Crystal record: AlGa7PAs7 (Cm)

This crystal was modelled from InGa7PAs7 (Cm; itself made from GaAs by substitution) by replacing In by Al.

The geometry is from PBE (VASP, 450 eV cutoff) under symmetry constraints. Single-point runs followed with the hybrid HSE06@PBE (GPAW). Values from the machine-learned potential MACE-MPA-0 follow a separate relaxation.

Computing times, on virtual CPUs of a shared server
Method | k-points | One run
PBE (VASP) | 7×4×7 | not given
HSE06@PBE (GPAW) | 4×3×4 | 11 min on 8 CPUs
MACE-MPA-0 | n/a | under 1 s on 1 CPU
One run is the wall time to compute the 16-atom cell from scratch, at fixed geometry with those k-points, plus any analysis of its bands, orbitals and charges, which differs between methods.

The formation energy's elemental references include orthorhombic P.

The crystal is monoclinic, Cm (No. 8), with a = 27.452 Å, b = 4.030 Å, c = 6.976 Å, β = 104.7°. Its sites are P 2a (0.4061, 0, 0.739); Ga 2a (0.3762, 0, 0.036), 2a (0.2499, 0, 0.584), 2a (0.8764, 0, 0.550), 2a (0.0001, 0, 0.334), 2a (0.6248, 0, 0.290), 2a (0.4970, 0, 0.831), 2a (0.1244, 0, 0.793); As 2a (0.9066, 0, 0.240), 2a (0.2822, 0, 0.948), 2a (0.7823, 0, 0.449), 2a (0.1560, 0, 0.490), 2a (0.5310, 0, 0.196), 2a (0.6574, 0, 0.990), 2a (0.0302, 0, 0.699); Al 2a (0.7512, 0, 0.084).

Property | Method and value
Band gap (eV) | PBE gives 0.44, HSE06@PBE gives 1.13
Formation energy (eV/atom) | PBE gives −0.359, MACE-MPA-0 gives −0.377
Volume per atom (Å³) | PBE gives 23.33, MACE-MPA-0 gives 23.32
Bulk modulus (GPa) | MACE-MPA-0 gives 72
Harmonic-mean electron mass (m_e) | PBE gives 0.037
Harmonic-mean hole mass (m_e) | PBE gives 0.09

In PBE the gap is direct; the valence edge is mainly As p; the conduction edge is mainly Ga s and As s.

At 0 K, MACE-MPA-0 finds no imaginary vibration in a supercell of 64 atoms.